Relaxed structures: HfNiSi2

Hydrostatic pressure was applied to HfNiSi2. The atoms and the lattice relaxed at each pressure.

HfNiSi2 (Pmm2), at 5 GPa, relaxed in PBEsol (VASP):
{"group": "Pmm2", "cell": {"a": 3.698, "b": 12.679, "c": 4.779}, "sites": [["Hf", "1a", 0, 0, 0.9158], ["Hf", "1c", 0.5, 0, 0.4075], ["Hf", "2g", 0, 0.2707, 0.0849], ["Ni", "1b", 0, 0.5, 0.0025], ["Ni", "1d", 0.5, 0.5, 0.6487], ["Ni", "2h", 0.5, 0.2722, 0.5628], ["Si", "2g", 0, 0.1565, 0.5417], ["Si", "2g", 0, 0.3865, 0.6101], ["Si", "2h", 0.5, 0.1417, 0.8994], ["Si", "2h", 0.5, 0.4082, 0.2199]]}

HfNiSi2 (Pmm2), at 10 GPa, relaxed in PBEsol (VASP):
{"group": "Pmm2", "cell": {"a": 3.678, "b": 12.6, "c": 4.698}, "sites": [["Hf", "1a", 0, 0, 0.9225], ["Hf", "1c", 0.5, 0, 0.4116], ["Hf", "2g", 0, 0.2711, 0.0822], ["Ni", "1b", 0, 0.5, 0.0059], ["Ni", "1d", 0.5, 0.5, 0.6536], ["Ni", "2h", 0.5, 0.2717, 0.5622], ["Si", "2g", 0, 0.1555, 0.5406], ["Si", "2g", 0, 0.3872, 0.6049], ["Si", "2h", 0.5, 0.1412, 0.9021], ["Si", "2h", 0.5, 0.408, 0.2172]]}

HfNiSi2 (Pmm2), at 20 GPa, relaxed in PBEsol (VASP):
{"group": "Pmm2", "cell": {"a": 3.648, "b": 12.454, "c": 4.556}, "sites": [["Hf", "1a", 0, 0, 0.9339], ["Hf", "1c", 0.5, 0, 0.4184], ["Hf", "2g", 0, 0.2717, 0.0765], ["Ni", "1b", 0, 0.5, 0.0149], ["Ni", "1d", 0.5, 0.5, 0.6637], ["Ni", "2h", 0.5, 0.2713, 0.5603], ["Si", "2g", 0, 0.154, 0.5382], ["Si", "2g", 0, 0.3886, 0.5961], ["Si", "2h", 0.5, 0.1406, 0.9072], ["Si", "2h", 0.5, 0.4075, 0.2122]]}
